Ni6CuAg2In3 (P-6m2)

Ni6CuAg2In3 was derived from Ni2AgIn (P-6m2; itself made from NiIn by substitution) by replacing 33.3% of the Ag by Cu in an ordered pattern.

Method
The geometry is from PBEsol (VASP, 500 eV cutoff) under symmetry constraints. Values from the machine-learned potential PET-OMat-S follow a separate relaxation.

Computing times, on virtual CPUs of a shared server
Method | k-points | Work | Runs | Total CPU time
PBEsol (VASP) | 7×7×4 | 4 cells of 12 atoms, relaxed | 38 | 5.4 h
r2SCAN (VASP) | 7×7×4 | 4 cells of 12 atoms, relaxed | 19 | 12 h
PET-OMat-S | n/a | 4 cells of 12 atoms, relaxed, some with phonons and elastic constants | 118 | 1 min
This crystal was computed as one of a series. A total includes any relaxation, mostly from another method's geometry, and further runs for band edges, spin states, other properties or references, whose cells and meshes can differ.

The properties listed below are for a state with no moment on Ni. The density of states is a broadened average over interpolated bands, and can be 20% or more from the value at the Fermi level itself. The k-mesh alone can make changes of about 3% in the density of states, so its trend here is hardly resolved.

Structure
The crystal is hexagonal (P-6m2). Its primitive cell in POSCAR format:
Ni6CuAg2In3
1.0
2.4989 -4.3282 0
2.4989 4.3282 0
0 0 8.5717
Ni Cu Ag In
6 1 2 3
Direct
0.0062 0.5031 0.7531
0.4969 0.5031 0.7531
0.4969 0.9938 0.7531
0.0062 0.5031 0.2469
0.4969 0.5031 0.2469
0.4969 0.9938 0.2469
0.3333 0.6667 0
0 0 0.8345
0 0 0.1655
0.6667 0.3333 0
0.6667 0.3333 0.5
0.3333 0.6667 0.5

Properties
Property | Method and value
Formation energy (eV/atom) | PBEsol gives 0.085, PET-OMat-S gives 0.080
Volume per atom (Å³) | PBEsol gives 15.45, PET-OMat-S gives 16.22
Bulk modulus (GPa) | PET-OMat-S gives 108
Density of states within 0.4 eV of E_F (states/eV per atom) | PBEsol gives 0.73

It has no band gap in PBEsol, and the states at the Fermi level are mainly Ni d.

Stability
At 0 K, PET-OMat-S finds no imaginary vibration in a supercell of 48 atoms. In PBEsol it is unstable against its elements.